Relaxed structures: InP

A uniaxial stress strained InP along [11-20]. Positive strain is tensile. The atoms and the rest of the lattice relaxed, so that the only stress is the imposed one.

InP (P63mc), -0.8% uniaxial strain along [11-20], relaxed in HSE06 (our DFT code):
{"group": "Cmc2_1", "cell": {"a": 4.133, "b": 7.238, "c": 6.843}, "sites": [["In", "4a", 0, 0.3332, 0.5], ["P", "4a", 0, 0.3348, 0.1259]]}

InP (P63mc), -0.8% uniaxial strain along [11-20], relaxed in PBEsol (our DFT code):
{"group": "Cmc2_1", "cell": {"a": 4.115, "b": 7.207, "c": 6.82}, "sites": [["In", "4a", 0, 0.3331, 0.4999], ["P", "4a", 0, 0.3349, 0.126]]}

InP (P63mc), -0.8% uniaxial strain along [11-20], relaxed in r2SCAN (our DFT code):
{"group": "Cmc2_1", "cell": {"a": 4.136, "b": 7.242, "c": 6.855}, "sites": [["In", "4a", 0, 0.3332, 0.4999], ["P", "4a", 0, 0.3348, 0.126]]}

InP (P63mc), -1.6% uniaxial strain along [11-20], relaxed in HSE06 (our DFT code):
{"group": "Cmc2_1", "cell": {"a": 4.1, "b": 7.259, "c": 6.852}, "sites": [["In", "4a", 0, 0.3331, 0.4997], ["P", "4a", 0, 0.3362, 0.1262]]}

InP (P63mc), -1.6% uniaxial strain along [11-20], relaxed in PBEsol (our DFT code):
{"group": "Cmc2_1", "cell": {"a": 4.082, "b": 7.229, "c": 6.829}, "sites": [["In", "4a", 0, 0.3329, 0.4995], ["P", "4a", 0, 0.3365, 0.1264]]}

InP (P63mc), -1.6% uniaxial strain along [11-20], relaxed in r2SCAN (our DFT code):
{"group": "Cmc2_1", "cell": {"a": 4.102, "b": 7.263, "c": 6.864}, "sites": [["In", "4a", 0, 0.3331, 0.4995], ["P", "4a", 0, 0.3363, 0.1264]]}

InP (P63mc), -2.4% uniaxial strain along [11-20], relaxed in HSE06 (our DFT code):
{"group": "Cmc2_1", "cell": {"a": 4.067, "b": 7.279, "c": 6.861}, "sites": [["In", "4a", 0, 0.333, 0.4993], ["P", "4a", 0, 0.3377, 0.1266]]}

InP (P63mc), -2.4% uniaxial strain along [11-20], relaxed in PBEsol (our DFT code):
{"group": "Cmc2_1", "cell": {"a": 4.049, "b": 7.25, "c": 6.838}, "sites": [["In", "4a", 0, 0.3328, 0.4992], ["P", "4a", 0, 0.338, 0.1267]]}

InP (P63mc), -2.4% uniaxial strain along [11-20], relaxed in r2SCAN (our DFT code):
{"group": "Cmc2_1", "cell": {"a": 4.069, "b": 7.284, "c": 6.873}, "sites": [["In", "4a", 0, 0.333, 0.4992], ["P", "4a", 0, 0.3377, 0.1267]]}

InP (P63mc), -2.4% uniaxial strain along [11-20], relaxed in LDA (GPAW):
{"group": "Cmc2_1", "cell": {"a": 4.007, "b": 7.174, "c": 6.773}, "sites": [["In", "4a", 0, 0.3329, 0.499], ["P", "4a", 0, 0.3379, 0.1269]]}

InP (P63mc), -2.4% uniaxial strain along [11-20], other dimensions held, relaxed in HSE06 (our DFT code):
{"group": "Cmc2_1", "cell": {"a": 4.067, "b": 7.217, "c": 6.834}, "sites": [["In", "4a", 0, 0.3331, 0.4993], ["P", "4a", 0, 0.3367, 0.1266]]}

InP (P63mc), -2.4% uniaxial strain along [11-20], other dimensions held, relaxed in PBEsol (our DFT code):
{"group": "Cmc2_1", "cell": {"a": 4.049, "b": 7.186, "c": 6.81}, "sites": [["In", "4a", 0, 0.3329, 0.4991], ["P", "4a", 0, 0.337, 0.1268]]}

InP (P63mc), -2.4% uniaxial strain along [11-20], other dimensions held, relaxed in r2SCAN (our DFT code):
{"group": "Cmc2_1", "cell": {"a": 4.069, "b": 7.221, "c": 6.846}, "sites": [["In", "4a", 0, 0.333, 0.4991], ["P", "4a", 0, 0.3368, 0.1268]]}
